Relaxed structures: BaBiO3

In BaBiO3, a fraction x of the Ba atoms was replaced by Sr. Every composition used one cell of 10 atoms with 2 of these sites, and the atoms and the lattice relaxed.

BaBiO3 (C2/m), relaxed in HSE06 (VASP):
{"group": "C2/m", "cell": {"a": 10.608, "b": 6.138, "c": 6.185, "beta": 125.3}, "sites": [["Ba", "4i", 0.2487, 0, 0.7413], ["Bi", "2a", 0, 0, 0], ["Bi", "2d", 0, 0.5, 0.5], ["O", "4i", 0.238, 0.5, 0.8118], ["O", "8j", 0.0406, 0.2589, 0.3035]]}

BaSrBi2O6 (Cm), unstable to distortion according to a learned potential, relaxed in HSE06 (VASP):
{"group": "Cm", "cell": {"a": 10.474, "b": 6.097, "c": 6.116, "beta": 125.04}, "sites": [["Ba", "2a", 0.2518, 0.5, 0.2604], ["Bi", "2a", 0.4994, 0.5, 0.9981], ["Bi", "2a", 0.4995, 0, 0.4989], ["O", "2a", 0.2385, 0.5, 0.8196], ["O", "2a", 0.2657, 0, 0.16], ["O", "4b", 0.0522, 0.2495, 0.326], ["O", "4b", 0.4464, 0.2329, 0.692], ["Sr", "2a", 0.2481, 0, 0.7269]]}

BaSrBi2O6 (Cm), unstable to distortion according to a learned potential, relaxed in PBEsol (VASP):
{"group": "Cm", "cell": {"a": 10.466, "b": 6.091, "c": 6.118, "beta": 125.05}, "sites": [["Ba", "2a", 0.2519, 0.5, 0.262], ["Bi", "2a", 0.0002, 0, 0.999], ["Bi", "2a", 0.4996, 0, 0.499], ["O", "2a", 0.2408, 0.5, 0.8264], ["O", "2a", 0.2628, 0, 0.152], ["O", "4b", 0.0555, 0.2466, 0.3268], ["O", "4b", 0.4426, 0.235, 0.6908], ["Sr", "2a", 0.2485, 0, 0.7265]]}

SrBiO3 (C2/m), unstable to distortion according to a learned potential, relaxed in HSE06 (VASP):
{"group": "C2/m", "cell": {"a": 10.351, "b": 6.044, "c": 6.042, "beta": 124.69}, "sites": [["Bi", "2a", 0, 0, 0], ["Bi", "2d", 0, 0.5, 0.5], ["O", "4i", 0.2349, 0.5, 0.8439], ["O", "8j", 0.0627, 0.2581, 0.3271], ["Sr", "4i", 0.2475, 0, 0.726]]}

SrBiO3 (C2/m), unstable to distortion according to a learned potential, relaxed in PBEsol (VASP):
{"group": "C2/m", "cell": {"a": 10.353, "b": 6.04, "c": 6.047, "beta": 124.71}, "sites": [["Bi", "2a", 0, 0, 0], ["Bi", "2d", 0, 0.5, 0.5], ["O", "4i", 0.2374, 0.5, 0.8505], ["O", "8j", 0.0659, 0.2559, 0.3279], ["Sr", "4i", 0.2478, 0, 0.725]]}
